Relaxed structures: GaSe

One point defect at a time was put into GaSe: Se interstitial; Cu interstitial. The perfect cell has 32 atoms. Its lattice was held, and the atoms relaxed.

A neutral Se interstitial in GaSe (P63/mmc), 32-atom cell, relaxed in PBE+D3(BJ) (GPAW):
{"group": "Amm2", "cell": {"a": 15.986, "b": 7.557, "c": 13.09}, "sites": [["Ga", "4c", 0.0757, 0, 0.1689], ["Ga", "4c", 0.0764, 0, 0.6669], ["Ga", "4c", 0.3645, 0, 0.8364], ["Ga", "4c", 0.4224, 0, 0.3395], ["Ga", "8f", 0.0763, 0.2475, 0.4185], ["Ga", "8f", 0.4218, 0.2351, 0.5858], ["Se", "2b", 0.5, 0, 0.77], ["Se", "4c", 0.1484, 0, 0.835], ["Se", "4c", 0.1509, 0, 0.3341], ["Se", "4c", 0.3233, 0, 0.6527], ["Se", "4c", 0.3576, 0, 0.1681], ["Se", "8f", 0.1496, 0.248, 0.0852], ["Se", "8f", 0.3329, 0.2292, 0.4255]]}

A neutral Cu interstitial in GaSe (P63/mmc), 32-atom cell, spin-polarized, relaxed in PBE+D3(BJ) (GPAW):
{"group": "P-6m2", "cell": {"a": 7.557, "c": 15.986}, "sites": [["Cu", "1b", 0, 0, 0.5], ["Ga", "2g", 0, 0, 0.0768], ["Ga", "2i", "2/3", "1/3", 0.4235], ["Ga", "6n", 0.0004, 0.5002, 0.0768], ["Ga", "6n", 0.1745, 0.349, 0.4219], ["Se", "2g", 0, 0, 0.3447], ["Se", "2i", "2/3", "1/3", 0.1509], ["Se", "6n", 0.1666, 0.3331, 0.1514], ["Se", "6n", 0.502, 0.004, 0.346]]}
